Relaxed structures from a DFT study of K on Si's site in SiC (F-43m)

They can include metastable forms and reference structures, such as a clean host or a free molecule. Learned potentials proposed many of the starting structures, and made any amorphous part.

A periodic cell (C36KSi35, charge -3), relaxed in r2SCAN:
72
Lattice="0 -4.3567 8.7134 8.7134 0 4.3567 -4.3567 8.7134 0" pbc="T T T"
C -1.076 3.262 1.085
C 1.349 1.329 1.338
Si 2.212 0.043 2.202
Si 0.062 2.208 2.193
Si -2.173 4.355 2.168
Si 2.195 4.376 2.197
Si 0.002 6.543 2.18
C -1.07 1.101 3.232
C 1.1 -1.089 3.26
C 3.328 1.089 3.325
C 1.104 3.324 3.305
C -1.089 5.447 3.264
C 3.257 5.473 3.284
C 1.096 7.626 3.278
Si 0.007 0.022 4.311
Si -2.159 2.164 4.337
Si 6.512 2.217 4.303
Si 4.393 0.004 4.382
Si 2.198 2.194 4.356
Si 0.002 4.355 4.358
Si 4.337 4.401 4.362
Si -2.186 6.531 4.356
Si 2.153 6.518 4.417
C 3.272 -1.096 5.447
C 1.105 1.088 5.429
C -1.056 3.252 5.392
C -3.27 5.433 5.447
C 5.472 1.092 5.458
C 3.27 3.283 5.46
C 1.031 5.405 5.461
C 5.447 5.45 5.455
C 3.033 7.372 5.7
Si -0.049 -2.154 6.494
Si 2.178 -0.009 6.531
Si -0.001 2.161 6.52
Si 4.369 2.182 6.533
Si -2.168 4.294 6.51
Si -0.017 6.518 6.549
Si 6.524 -0.05 6.56
Si 2.163 4.357 6.554
Si 4.315 6.51 6.566
C -3.027 3.014 7.392
C 1.106 -1.115 7.616
C 5.385 -1.093 7.648
C -1.033 1.029 7.621
C 3.261 1.096 7.615
C 1.072 3.253 7.627
C 5.453 3.264 7.627
C -1.123 5.43 7.614
C 3.267 5.386 7.684
Si 6.512 -2.18 8.706
Si 0.026 -0.034 8.706
Si 4.354 0.005 8.71
Si -2.156 2.146 8.67
Si 2.177 2.179 8.722
Si 4.352 4.329 8.746
Si -0.044 4.353 8.693
Si 2.207 -2.164 8.758
C 5.373 -3.273 9.75
C 7.631 -1.039 9.728
C 5.452 1.06 9.737
C 3.295 -1.025 9.804
C 1.091 1.085 9.806
C -1.096 3.257 9.801
C 3.263 3.25 9.826
Si 4.352 -2.153 10.893
Si 6.538 0.007 10.866
Si 4.404 2.151 10.879
Si 2.143 4.406 10.866
C 7.358 -3 11.71
C 5.397 -1.017 11.985
K 8.691 -4.332 13.059

A periodic cell (C36KSi35, charge -1, atomic moments summing to 1.2 μB), relaxed in r2SCAN:
72
Lattice="0 -4.3567 8.7134 8.7134 0 4.3567 -4.3567 8.7134 0" pbc="T T T"
C -1.08 3.278 1.086
C 1.277 1.274 1.269
Si 2.201 0.053 2.192
Si 0.05 2.203 2.174
Si -2.166 4.36 2.175
Si 2.183 4.373 2.186
Si 0.001 6.548 2.181
C -1.072 1.11 3.241
C 1.1 -1.079 3.263
C 3.315 1.099 3.309
C 1.102 3.316 3.295
C -1.085 5.455 3.269
C 3.26 5.48 3.283
C 1.093 7.638 3.277
Si 0.005 0.025 4.325
Si -2.161 2.18 4.332
Si 6.526 2.219 4.32
Si 0.005 4.354 4.348
K 4.318 8.51 4.316
Si 4.377 0.017 4.377
Si 2.194 2.196 4.356
Si 4.341 4.388 4.361
Si -2.176 6.546 4.357
Si 2.105 6.49 4.374
C 3.272 -1.083 5.448
C 1.103 1.093 5.431
C -1.057 3.254 5.401
C -3.267 5.446 5.445
C 5.463 1.103 5.455
C 3.269 3.288 5.457
C 1.04 5.415 5.47
C 5.446 5.462 5.45
C 2.98 7.341 5.753
Si 4.334 -2.178 6.549
Si -0.032 -2.149 6.514
Si 2.18 0.003 6.534
Si 0.014 2.167 6.52
Si 4.361 2.191 6.535
Si -2.13 4.357 6.476
Si 6.488 0.017 6.593
Si 2.166 4.349 6.553
Si 4.359 6.487 6.611
C -2.969 2.976 7.336
C 1.104 -1.095 7.616
C 5.398 -1.095 7.648
C -1.04 1.042 7.61
C 3.266 1.102 7.622
C 1.077 3.26 7.629
C 5.451 3.276 7.624
C -1.115 5.441 7.615
C 3.256 5.401 7.678
Si 2.185 -2.163 8.748
Si 6.516 -2.174 8.723
Si 0.027 -0.025 8.71
Si 4.345 0.003 8.712
Si -2.108 2.123 8.71
Si 2.174 2.182 8.719
Si 4.36 4.339 8.742
Si -0.031 4.362 8.694
C 7.635 -1.048 9.745
C 5.463 1.066 9.748
C 5.385 -3.266 9.764
C 3.287 -1.037 9.805
C 1.089 1.096 9.807
C -1.092 3.27 9.801
C 3.265 3.264 9.824
Si 4.364 2.12 10.831
Si 4.352 -2.15 10.895
Si 6.541 -0.006 10.871
Si 2.144 4.415 10.871
C 7.414 -3.04 11.768
C 5.408 -1.027 11.989

A periodic cell (C36KSi35, charge +1, atomic moments summing to 1.2 μB), relaxed in r2SCAN:
72
Lattice="0 -4.3567 8.7134 8.7134 0 4.3567 -4.3567 8.7134 0" pbc="T T T"
C -1.082 3.263 1.085
C 1.354 1.336 1.344
Si 2.245 -0.007 2.235
Si 0.007 2.238 2.227
Si -2.177 4.356 2.184
Si 2.182 4.373 2.186
Si 0.003 6.528 2.179
C -1.076 1.096 3.242
C 1.096 -1.089 3.262
C 3.312 1.104 3.307
C 1.113 3.304 3.298
C -1.085 5.442 3.268
C 3.26 5.468 3.28
C 1.093 7.628 3.274
Si 0.009 0.02 4.332
Si -2.17 2.175 4.34
Si 4.375 0.004 4.377
Si 2.196 2.19 4.372
Si 6.477 2.248 4.356
Si 0.001 4.354 4.358
Si 4.337 4.381 4.364
Si -2.17 6.533 4.355
Si 2.119 6.484 4.364
C 3.272 -1.092 5.443
C 1.102 1.084 5.433
C -1.06 3.243 5.409
C -3.27 5.438 5.446
C 5.464 1.093 5.452
C 3.274 3.279 5.459
C 1.052 5.414 5.467
C 5.446 5.449 5.451
C 3.021 7.366 5.709
Si 0.002 -2.119 6.465
Si 2.185 0.001 6.526
Si 0.014 2.162 6.524
Si 4.357 2.186 6.542
Si -2.129 4.351 6.475
Si -0.015 6.529 6.536
Si 6.487 0.005 6.592
Si 2.169 4.342 6.55
Si 4.364 6.477 6.6
C -3.012 3.005 7.377
C 1.098 -1.108 7.617
C 5.402 -1.102 7.641
C -1.05 1.045 7.609
C 3.264 1.091 7.621
C 1.078 3.254 7.627
C 5.449 3.268 7.627
C -1.112 5.434 7.616
C 3.254 5.405 7.667
Si 6.516 -2.18 8.708
Si 2.237 -2.13 8.706
Si 0.021 -0.018 8.709
Si 4.351 0.005 8.707
Si -2.119 2.114 8.72
Si 2.171 2.172 8.712
Si -0.023 4.349 8.692
Si 4.354 4.336 8.729
C 7.617 -1.053 9.745
C 5.39 -3.261 9.765
C 3.288 -1.045 9.815
C 1.088 1.084 9.803
C 5.458 1.069 9.758
C -1.091 3.261 9.801
C 3.262 3.259 9.819
Si 4.351 2.121 10.842
Si 2.111 4.356 10.831
Si 4.355 -2.158 10.893
Si 6.538 0.004 10.871
C 7.353 -2.996 11.706
C 5.41 -1.034 11.973
K 8.689 -4.337 13.051

A periodic cell (C36KSi35, charge +1, atomic moments summing to 2.4 μB), relaxed in r2SCAN:
72
Lattice="0 -4.3567 8.7134 8.7134 0 4.3567 -4.3567 8.7134 0" pbc="T T T"
C -1.083 3.267 1.086
C 1.355 1.344 1.347
Si 2.24 -0.006 2.232
Si 0.003 2.235 2.225
Si -2.178 4.356 2.184
Si 2.182 4.37 2.184
Si 0.001 6.528 2.177
C -1.079 1.097 3.249
C 1.094 -1.089 3.263
C 3.313 1.101 3.309
C 1.111 3.303 3.298
C -1.088 5.445 3.266
C 3.261 5.462 3.277
C 1.09 7.626 3.271
Si 0.01 0.021 4.333
Si -2.173 2.179 4.344
Si 4.378 0 4.378
Si 2.193 2.188 4.368
Si 6.482 2.241 4.359
Si -0.001 4.357 4.354
Si 4.337 4.38 4.364
Si -2.17 6.536 4.356
Si 2.123 6.488 4.358
C 3.272 -1.092 5.444
C 1.1 1.087 5.435
C -1.06 3.246 5.41
C -3.269 5.441 5.443
C 5.446 5.448 5.449
C 5.46 1.095 5.455
C 3.27 3.278 5.456
C 1.053 5.414 5.463
C 3.013 7.363 5.71
Si 0.004 -2.124 6.471
Si 2.185 0.002 6.525
Si 0.011 2.165 6.525
Si 4.356 2.189 6.54
Si 2.17 4.346 6.548
Si -2.132 4.355 6.478
Si -0.011 6.531 6.535
Si 6.49 0.008 6.587
Si 4.362 6.479 6.596
C -3.008 3.004 7.37
C 1.1 -1.104 7.616
C 5.404 -1.101 7.643
C -1.048 1.043 7.611
C 3.263 1.094 7.618
C 1.078 3.257 7.624
C 5.449 3.268 7.627
C -1.107 5.437 7.616
C 3.255 5.402 7.668
Si 6.519 -2.18 8.707
Si 2.233 -2.132 8.703
Si 0.023 -0.021 8.712
Si 4.348 0.008 8.703
Si -2.122 2.117 8.718
Si 2.17 2.173 8.711
Si -0.022 4.348 8.692
Si 4.357 4.334 8.733
C 7.615 -1.054 9.748
C 5.393 -3.26 9.766
C 3.29 -1.046 9.813
C 1.089 1.084 9.803
C 5.455 1.068 9.759
C -1.092 3.262 9.8
C 3.261 3.257 9.816
Si 4.349 2.125 10.846
Si 2.117 4.354 10.837
Si 4.353 -2.161 10.893
Si 6.537 0.006 10.874
C 7.355 -2.998 11.71
C 5.411 -1.037 11.971
K 8.705 -4.352 13.064

A periodic cell (C36KSi35, charge +3, atomic moments summing to 1.2 μB), relaxed in r2SCAN:
72
Lattice="0 -4.3567 8.7134 8.7134 0 4.3567 -4.3567 8.7134 0" pbc="T T T"
C -1.083 3.269 1.085
C 1.348 1.338 1.341
Si 2.244 -0.011 2.234
Si -0.002 2.238 2.225
Si -2.176 4.359 2.185
Si 0.003 6.524 2.174
C -1.078 1.098 3.249
C 1.095 -1.086 3.263
C 3.312 1.104 3.305
C 1.123 3.302 3.294
C -1.084 5.447 3.266
C 3.267 5.471 3.275
C 1.093 7.629 3.271
Si 0.015 0.02 4.339
Si -2.174 2.187 4.339
Si -0.001 4.359 4.343
Si 2.114 6.476 4.34
Si 4.373 -0.001 4.376
Si 2.197 2.184 4.369
Si 6.478 2.249 4.372
Si 4.34 4.378 4.367
Si -2.163 6.537 4.354
K 4.296 8.686 4.363
C 3.276 -1.091 5.443
C 1.107 1.084 5.433
C -1.046 3.248 5.402
C -3.264 5.443 5.443
C 5.444 5.454 5.447
C 5.46 1.095 5.452
C 3.273 3.279 5.453
C 1.065 5.423 5.478
C 2.974 7.332 5.75
Si 4.338 -2.183 6.535
Si 0.022 -2.118 6.467
Si 2.19 0.002 6.524
Si 0.016 2.159 6.519
Si 4.353 2.192 6.542
Si 2.172 4.332 6.548
Si -2.126 4.361 6.47
Si 6.474 0.023 6.604
Si 4.38 6.468 6.61
C -3.003 3.01 7.365
C 1.103 -1.103 7.617
C -1.049 1.045 7.604
C 3.267 1.095 7.618
C 1.077 3.253 7.625
C 5.449 3.274 7.623
C -1.105 5.438 7.621
C 5.398 -1.111 7.653
C 3.241 5.407 7.666
Si 6.518 -2.184 8.716
Si 2.234 -2.131 8.699
Si 0.025 -0.016 8.71
Si 4.346 0.015 8.705
Si -2.116 2.113 8.722
Si 2.171 2.169 8.707
Si -0.02 4.337 8.691
Si 4.364 4.336 8.729
C 5.395 -3.254 9.773
C 7.61 -1.056 9.751
C 3.293 -1.046 9.818
C 1.091 1.085 9.802
C 5.465 1.083 9.766
C -1.092 3.263 9.8
C 3.261 3.264 9.811
Si 4.343 2.128 10.837
Si 2.114 4.339 10.829
Si 4.352 -2.163 10.896
Si 2.185 0.017 10.894
Si 6.538 0.007 10.874
C 7.345 -2.985 11.695
C 5.413 -1.037 11.961

A periodic cell (C36KSi35, charge -2, atomic moments summing to 0.6 μB), relaxed in r2SCAN:
72
Lattice="0 -4.3567 8.7134 8.7134 0 4.3567 -4.3567 8.7134 0" pbc="T T T"
C -1.07 3.254 1.09
C 1.319 1.281 1.308
Si 2.205 0.025 2.196
Si 0.066 2.189 2.2
Si -2.171 4.353 2.178
Si 2.193 4.367 2.199
Si 0.004 6.533 2.182
C -1.071 1.095 3.244
C 1.105 -1.098 3.27
C 3.322 1.082 3.32
C 1.104 3.31 3.304
C -1.082 5.439 3.271
C 3.263 5.461 3.284
C 1.104 7.62 3.284
Si 0.014 0.018 4.315
Si -2.156 2.164 4.347
Si 6.473 2.256 4.35
Si 4.387 0 4.381
Si 2.198 2.185 4.361
Si 0.006 4.348 4.365
Si 4.341 4.396 4.369
Si -2.174 6.53 4.358
Si 2.171 6.508 4.421
C 1.103 1.082 5.438
C -1.058 3.251 5.406
C 3.279 -1.1 5.452
C 5.478 1.085 5.459
C 3.275 3.275 5.46
C -3.262 5.427 5.454
C 1.043 5.406 5.461
C 5.455 5.439 5.459
C 3.078 7.395 5.675
Si 0.002 -2.114 6.455
Si 2.186 -0.01 6.533
Si 0.002 2.161 6.529
Si 4.369 2.179 6.54
Si -2.16 4.293 6.529
Si -0.007 6.516 6.549
Si 6.54 -0.054 6.563
Si 2.172 4.355 6.554
Si 4.334 6.514 6.559
C -3.057 3.048 7.439
C 1.107 -1.117 7.624
C 5.393 -1.089 7.643
C -1.04 1.037 7.63
C 3.265 1.092 7.62
C 1.08 3.253 7.63
C 5.458 3.259 7.632
C -1.109 5.432 7.619
C 3.278 5.39 7.678
Si 6.518 -2.179 8.685
Si 0.025 -0.027 8.711
Si 4.355 0.002 8.713
Si -2.164 2.157 8.687
Si 2.178 2.172 8.722
Si -0.039 4.346 8.695
Si 4.358 4.329 8.741
Si 2.208 -2.18 8.761
C 7.616 -1.043 9.735
C 5.448 1.067 9.746
C 5.384 -3.258 9.754
C 3.287 -1.034 9.803
C 1.095 1.079 9.811
C 3.271 3.247 9.828
C -1.085 3.254 9.809
Si 2.105 4.358 10.825
Si 4.333 -2.158 10.891
Si 6.537 0.025 10.869
Si 4.408 2.15 10.897
C 7.292 -2.931 11.638
C 5.4 -1.026 11.969
K 8.565 -4.221 12.949

A periodic cell (C36KSi35, atomic moments summing to 1.8 μB), relaxed in r2SCAN:
72
Lattice="0 -4.3567 8.7134 8.7134 0 4.3567 -4.3567 8.7134 0" pbc="T T T"
C -1.083 3.265 1.087
C 1.345 1.331 1.334
Si 2.234 0.002 2.223
Si 0.012 2.227 2.215
Si -2.176 4.356 2.181
Si 2.184 4.371 2.186
Si 0.003 6.532 2.178
C -1.08 1.101 3.243
C 1.098 -1.087 3.264
C 3.315 1.097 3.31
C 1.108 3.308 3.299
C -1.087 5.446 3.266
C 3.258 5.463 3.279
C 1.092 7.626 3.272
Si 0.008 0.023 4.33
Si -2.171 2.176 4.343
Si 6.492 2.232 4.347
Si 4.381 0.002 4.378
K 8.695 0.007 4.35
Si 2.194 2.189 4.364
Si 0.001 4.357 4.353
Si 4.338 4.384 4.364
Si -2.173 6.534 4.356
Si 2.131 6.496 4.37
C 3.273 -1.092 5.443
C 1.102 1.088 5.434
C -1.059 3.248 5.401
C -3.268 5.439 5.442
C 5.462 1.094 5.456
C 3.27 3.279 5.456
C 1.052 5.417 5.463
C 5.447 5.447 5.454
C 3.024 7.37 5.706
Si 4.345 -2.183 6.538
Si -0.005 -2.132 6.478
Si 2.184 -0.001 6.526
Si 0.005 2.163 6.523
Si 4.358 2.186 6.538
Si -2.144 4.34 6.485
Si 2.171 4.35 6.549
Si 6.497 -0.004 6.581
Si 4.358 6.489 6.589
C -3.019 3.013 7.384
C 1.104 -1.106 7.615
C 5.397 -1.099 7.646
C -1.048 1.041 7.616
C 3.261 1.095 7.618
C 1.076 3.256 7.622
C 5.449 3.266 7.626
C -1.11 5.434 7.61
C 3.261 5.402 7.67
Si 6.518 -2.179 8.708
Si 2.228 -2.142 8.71
Si 0.024 -0.024 8.711
Si 4.346 0.008 8.706
Si -2.133 2.126 8.712
Si 2.171 2.175 8.712
Si -0.027 4.348 8.691
Si 4.356 4.332 8.735
C 7.621 -1.049 9.745
C 5.39 -3.265 9.762
C 3.29 -1.042 9.811
C 1.089 1.085 9.803
C 5.454 1.07 9.76
C -1.091 3.26 9.802
C 3.261 3.254 9.817
Si 2.126 4.364 10.845
Si 4.353 -2.161 10.892
Si 6.536 0.005 10.874
Si 4.359 2.132 10.856
C 7.367 -3.007 11.718
C 5.408 -1.036 11.977

A periodic cell (C36KSi35, charge +2, atomic moments summing to 0.6 μB), relaxed in r2SCAN:
72
Lattice="0 -4.3567 8.7134 8.7134 0 4.3567 -4.3567 8.7134 0" pbc="T T T"
C -1.086 3.271 1.093
C 1.326 1.321 1.329
Si 2.235 -0.005 2.236
Si -0.002 2.231 2.227
Si -2.18 4.359 2.192
Si 2.179 4.37 2.191
Si -0.001 6.527 2.186
C 1.096 -1.09 3.267
C -1.081 1.096 3.251
C 3.309 1.101 3.306
C 1.11 3.3 3.298
C -1.088 5.443 3.275
C 3.263 5.468 3.282
C 1.09 7.629 3.277
Si 0.013 0.021 4.335
Si -2.171 2.179 4.337
Si 4.371 0.005 4.381
Si 2.196 2.188 4.37
Si 6.471 2.251 4.381
Si 0.005 4.359 4.356
Si 4.338 4.378 4.372
Si -2.167 6.539 4.359
Si 2.121 6.49 4.368
C 3.274 -1.091 5.45
C 1.106 1.084 5.436
C -1.053 3.235 5.405
C 5.457 1.097 5.459
C 3.27 3.28 5.459
C -3.27 5.437 5.452
C 1.056 5.42 5.467
C 5.444 5.453 5.452
C 3.034 7.392 5.695
Si 4.346 -2.182 6.537
Si 0.011 -2.109 6.468
Si 2.186 0.001 6.528
Si 0.022 2.16 6.523
Si 4.352 2.189 6.545
Si 2.17 4.346 6.55
Si -2.111 4.363 6.464
Si 6.492 0.012 6.586
Si 4.362 6.487 6.598
C -2.967 2.962 7.334
C 1.097 -1.104 7.62
C 5.403 -1.092 7.644
C -1.047 1.043 7.603
C 3.262 1.094 7.625
C 1.08 3.256 7.629
C 5.446 3.269 7.631
C -1.107 5.434 7.624
C 3.256 5.409 7.665
Si 6.516 -2.18 8.7
Si 2.227 -2.133 8.709
Si 0.023 -0.018 8.721
Si 4.338 0 8.704
Si -2.107 2.102 8.736
Si 2.166 2.169 8.714
Si -0.019 4.342 8.696
Si 4.353 4.338 8.728
C 7.607 -1.055 9.747
C 5.395 -3.248 9.769
C 3.281 -1.048 9.819
C 1.087 1.086 9.811
C 5.465 1.072 9.762
C -1.094 3.263 9.803
C 3.263 3.262 9.823
Si 4.334 2.106 10.834
Si 2.102 4.347 10.835
Si 4.346 -2.159 10.898
Si 6.537 0.003 10.876
C 7.333 -2.974 11.704
C 5.412 -1.037 11.967
K 4.365 4.336 12.951

A periodic cell (C36KSi35, charge +2, atomic moments summing to 1.8 μB), relaxed in r2SCAN:
72
Lattice="0 -4.3567 8.7134 8.7134 0 4.3567 -4.3567 8.7134 0" pbc="T T T"
C -1.083 3.264 1.09
C 1.349 1.33 1.35
Si 2.242 -0.016 2.238
Si 0 2.229 2.234
Si -2.181 4.356 2.191
Si 2.185 4.37 2.189
Si 0.001 6.522 2.183
C 1.099 -1.093 3.27
C -1.081 1.095 3.253
C 3.312 1.102 3.307
C 1.117 3.298 3.296
C -1.087 5.439 3.272
C 3.266 5.467 3.277
C 1.093 7.626 3.275
Si 0.017 0.02 4.335
Si -2.173 2.178 4.345
Si 4.372 -0.003 4.379
Si 2.195 2.185 4.373
Si 6.465 2.255 4.379
Si 0.002 4.353 4.357
Si 4.339 4.382 4.373
Si -2.167 6.532 4.361
Si 2.129 6.486 4.365
C 3.275 -1.096 5.449
C 1.103 1.083 5.439
C -1.058 3.244 5.41
C 5.46 1.095 5.453
C 3.273 3.279 5.458
C -3.27 5.434 5.455
C 1.06 5.415 5.463
C 5.449 5.449 5.453
C 3.041 7.387 5.691
Si 0.013 -2.107 6.456
Si 2.187 -0.003 6.526
Si 0.012 2.159 6.526
Si 4.353 2.186 6.544
Si -2.122 4.346 6.479
Si 2.17 4.341 6.55
Si -0.009 6.524 6.536
Si 6.496 0.007 6.587
Si 4.369 6.484 6.596
C -3.008 3.002 7.381
C 1.097 -1.112 7.622
C 5.408 -1.098 7.635
C -1.048 1.041 7.614
C 3.264 1.089 7.621
C 1.081 3.251 7.628
C 5.447 3.266 7.629
C -1.104 5.433 7.623
C 3.258 5.407 7.663
Si 6.519 -2.18 8.696
Si 2.237 -2.135 8.709
Si 0.022 -0.019 8.713
Si 4.351 0.002 8.702
Si -2.119 2.111 8.724
Si 2.17 2.164 8.712
Si -0.021 4.334 8.693
Si 4.356 4.335 8.729
C 7.601 -1.052 9.746
C 5.395 -3.246 9.766
C 3.287 -1.046 9.815
C 1.089 1.081 9.809
C 5.453 1.07 9.755
C -1.091 3.257 9.805
C 3.263 3.259 9.82
Si 4.352 2.118 10.844
Si 2.101 4.337 10.825
Si 4.346 -2.16 10.894
Si 6.535 0.016 10.871
C 7.307 -2.957 11.676
C 5.41 -1.033 11.958
K 8.682 -4.292 12.982

A periodic cell (C72KSi71, charge -1, atomic moments summing to 1.2 μB), relaxed in r2SCAN:
144
Lattice="-8.7134 -6.535 6.535 -8.7134 -6.535 -6.535 8.7134 -6.535 6.535" pbc="T T T"
C -10.107 -7.918 -5.142
Si -8.721 -8.769 -4.284
Si -6.521 -6.483 -4.34
C -5.457 -9.795 -3.271
C -7.628 -7.618 -3.27
C -5.409 -5.441 -3.225
Si -13.083 -10.89 -2.172
Si -8.714 -10.916 -2.15
Si -4.358 -10.88 -2.185
Si -10.903 -8.723 -2.161
Si -6.539 -8.704 -2.179
Si -4.346 -6.529 -2.163
C -14.168 -11.979 -1.089
C -9.811 -11.991 -1.077
C -11.992 -9.804 -1.083
C -7.621 -9.807 -1.086
C -3.31 -9.757 -1.091
C -9.8 -7.629 -1.09
C -5.462 -7.607 -1.086
C -3.256 -5.445 -1.076
Si -4.35 -13.067 0.002
Si -10.905 -10.894 0.002
Si -6.527 -10.894 -0.002
Si -2.187 -10.868 -0.039
Si -8.716 -8.72 -0.001
Si -4.37 -8.694 -0.009
Si -0.003 -8.721 -0.001
Si -6.556 -6.532 -0.004
Si -2.166 -6.535 -0.002
Si -4.384 -4.379 -0.002
Si -0.003 -4.355 0
Si -2.253 -2.236 0.007
K -0.009 -0.227 -0.007
C -14.168 -14.155 1.087
C -9.81 -14.145 1.077
C -11.994 -11.979 1.089
C -7.621 -11.992 1.076
C -3.264 -11.979 1.087
C -9.81 -9.807 1.085
C -5.441 -9.803 1.082
C -1.09 -9.799 1.086
C -7.633 -7.629 1.088
C -3.257 -7.619 1.076
C 1.081 -7.622 1.095
C -5.467 -5.456 1.087
C -1.087 -5.442 1.095
C -3.32 -3.317 1.103
C 1.082 -3.258 1.085
C 1.274 -11.786 1.276
Si -8.719 -10.917 2.149
Si -4.376 -15.257 2.192
Si -13.077 -15.242 2.178
Si -8.719 -15.228 2.16
Si -10.905 -13.069 2.174
Si -6.531 -13.072 2.175
Si -2.238 -13.06 2.238
Si -13.076 -10.88 2.184
Si -4.35 -10.89 2.171
Si 0.035 -10.871 2.182
Si -10.894 -8.705 2.179
Si -6.53 -8.723 2.16
Si -2.17 -8.715 2.167
Si 2.177 -8.711 2.185
Si -4.342 -6.535 2.153
Si -0.001 -6.536 2.185
Si -2.19 -4.371 2.191
Si 2.176 -4.356 2.179
C -7.62 -9.852 3.215
C -5.405 -7.635 3.218
C -5.462 -16.34 3.273
C -11.988 -14.154 3.266
C -7.623 -14.153 3.26
C -3.315 -14.17 3.315
C -9.81 -11.982 3.26
C -5.44 -11.985 3.262
C -1.089 -11.979 3.264
C -11.977 -9.795 3.27
C -3.257 -9.805 3.259
C 1.078 -9.759 3.308
C -9.804 -7.619 3.271
C -1.097 -7.617 3.273
C 3.268 -7.619 3.268
C -3.28 -5.45 3.272
C 1.091 -5.446 3.274
C -1.099 -3.318 3.319
Si -8.754 -17.404 4.349
Si -10.896 -15.246 4.348
Si -8.718 -13.072 4.348
Si -6.53 -10.907 4.343
Si -8.711 -8.771 4.285
Si -4.344 -8.723 4.342
Si -6.481 -6.527 4.297
Si -6.55 -15.251 4.366
Si -4.378 -13.071 4.381
Si -0.005 -13.066 4.351
Si -10.896 -10.89 4.355
Si -2.171 -10.891 4.354
Si 2.176 -10.879 4.354
Si -0.001 -8.693 4.372
Si 4.358 -8.706 4.356
Si -2.188 -6.536 4.359
Si 2.185 -6.534 4.36
C -7.324 -7.918 5.143
C -9.999 -18.314 5.252
C -7.63 -16.335 5.447
C -9.8 -14.157 5.439
C -7.633 -11.977 5.439
C -3.253 -11.991 5.447
C 1.079 -11.972 5.442
C -5.4 -9.853 5.431
C -9.802 -9.793 5.45
C -1.096 -9.793 5.45
C 3.269 -9.798 5.447
C -3.277 -7.625 5.443
C 5.449 -7.619 5.448
C 3.273 -5.444 5.445
C -5.463 -14.155 5.458
C 1.09 -7.61 5.456
Si -4.35 -15.23 6.543
Si -6.554 -13.07 6.536
Si -2.165 -13.069 6.537
Si -4.336 -10.915 6.535
Si -0.004 -10.882 6.534
Si -6.467 -8.77 6.528
Si -2.188 -8.709 6.535
Si 2.181 -8.709 6.533
Si -4.37 -6.532 6.532
Si -0.003 -6.536 6.535
Si -6.533 -17.406 6.572
C -5.412 -16.294 7.625
C -3.257 -14.143 7.621
C -5.464 -11.98 7.611
C -1.085 -11.974 7.626
C -3.275 -9.799 7.621
C 1.089 -9.793 7.618
C 3.27 -7.625 7.624
Si -4.374 -13.065 8.696
Si -0.001 -13.067 8.718
Si -2.182 -10.88 8.713
Si 2.164 -10.89 8.715
C -3.312 -11.976 9.757
C 1.083 -11.98 9.804
C -1.085 -9.759 9.759
Si -2.201 -13.017 10.871
